Relaxed structures: Ba2CdN2

A uniaxial stress strained Ba2CdN2 along [110]. Positive strain is tensile. The atoms and the rest of the lattice relaxed, so that the only stress is the imposed one.

Ba2CdN2 (I4/mmm), relaxed in PBEsol (VASP):
{"group": "I4/mmm", "cell": {"a": 4.134, "c": 13.633}, "sites": [["Ba", "4e", 0, 0, 0.3388], ["Cd", "2a", 0, 0, 0], ["N", "4e", 0, 0, 0.15]]}

Ba2CdN2 (I4/mmm), -0.5% uniaxial strain along [110], relaxed in r2SCAN (VASP):
{"group": "Fmmm", "cell": {"a": 5.883, "b": 5.916, "c": 13.814}, "sites": [["Ba", "8i", 0, 0, 0.3383], ["Cd", "4a", 0, 0, 0], ["N", "8i", 0, 0, 0.1489]]}

Ba2CdN2 (I4/mmm), -0.5% uniaxial strain along [110], relaxed in PBEsol (VASP):
{"group": "Fmmm", "cell": {"a": 5.817, "b": 5.849, "c": 13.652}, "sites": [["Ba", "8i", 0, 0, 0.3387], ["Cd", "4a", 0, 0, 0], ["N", "8i", 0, 0, 0.1498]]}

Ba2CdN2 (I4/mmm), +0.5% uniaxial strain along [110], relaxed in r2SCAN (VASP):
{"group": "Fmmm", "cell": {"a": 5.909, "b": 5.942, "c": 13.776}, "sites": [["Ba", "8i", 0, 0, 0.3384], ["Cd", "4a", 0, 0, 0], ["N", "8i", 0, 0, 0.1493]]}

Ba2CdN2 (I4/mmm), +0.5% uniaxial strain along [110], relaxed in PBEsol (VASP):
{"group": "Fmmm", "cell": {"a": 5.843, "b": 5.876, "c": 13.614}, "sites": [["Ba", "8i", 0, 0, 0.3388], ["Cd", "4a", 0, 0, 0], ["N", "8i", 0, 0, 0.1501]]}

Ba2CdN2 (I4/mmm), +1% uniaxial strain along [110], relaxed in r2SCAN (VASP) (doubtful):
{"group": "Fmmm", "cell": {"a": 5.906, "b": 5.972, "c": 13.758}, "sites": [["Ba", "8i", 0, 0, 0.3384], ["Cd", "4a", 0, 0, 0], ["N", "8i", 0, 0, 0.1495]]}

Ba2CdN2 (I4/mmm), +1% uniaxial strain along [110], relaxed in PBEsol (VASP):
{"group": "Fmmm", "cell": {"a": 5.84, "b": 5.905, "c": 13.597}, "sites": [["Ba", "8i", 0, 0, 0.3389], ["Cd", "4a", 0, 0, 0], ["N", "8i", 0, 0, 0.1503]]}

Ba2CdN2 (I4/mmm), +1% uniaxial strain along [110], other dimensions held, relaxed in r2SCAN (VASP):
{"group": "Fmmm", "cell": {"a": 5.913, "b": 5.972, "c": 13.794}, "sites": [["Ba", "8i", 0, 0, 0.3382], ["Cd", "4a", 0, 0, 0], ["N", "8i", 0, 0, 0.1492]]}

Ba2CdN2 (I4/mmm), +1% uniaxial strain along [110], other dimensions held, relaxed in PBEsol (VASP):
{"group": "Fmmm", "cell": {"a": 5.846, "b": 5.905, "c": 13.632}, "sites": [["Ba", "8i", 0, 0, 0.3386], ["Cd", "4a", 0, 0, 0], ["N", "8i", 0, 0, 0.1501]]}
